Relaxed structures: BaSrTi2O6

In BaSrTi2O6 at 7.5 GPa, every Ti atom was replaced by Zr, Ru or Hf. Each began in the structure of BaSrTi2O6, and the atoms and the lattice relaxed at 7.5 GPa within its symmetry.

BaSrZr2O6 (Fm-3m), at 7.5 GPa, relaxed in PBE (Quantum ESPRESSO):
{"group": "Fm-3m", "cell": {"a": 8.274}, "sites": [["Ba", "4b", 0, 0, 0.5], ["O", "24d", 0, 0.25, 0.25], ["Sr", "4a", 0, 0, 0], ["Zr", "8c", 0.25, 0.25, 0.25]]}

BaSrRu2O6 (Fm-3m), at 7.5 GPa, spin-polarized, relaxed in PBE (Quantum ESPRESSO):
{"group": "Fm-3m", "cell": {"a": 7.892}, "sites": [["Ba", "4b", 0, 0, 0.5], ["O", "24d", 0, 0.25, 0.25], ["Ru", "8c", 0.25, 0.25, 0.25], ["Sr", "4a", 0, 0, 0]]}

BaSrHf2O6 (Fm-3m), at 7.5 GPa, relaxed in PBE (Quantum ESPRESSO):
{"group": "Fm-3m", "cell": {"a": 8.22}, "sites": [["Ba", "4b", 0, 0, 0.5], ["Hf", "8c", 0.25, 0.25, 0.25], ["O", "24d", 0, 0.25, 0.25], ["Sr", "4a", 0, 0, 0]]}
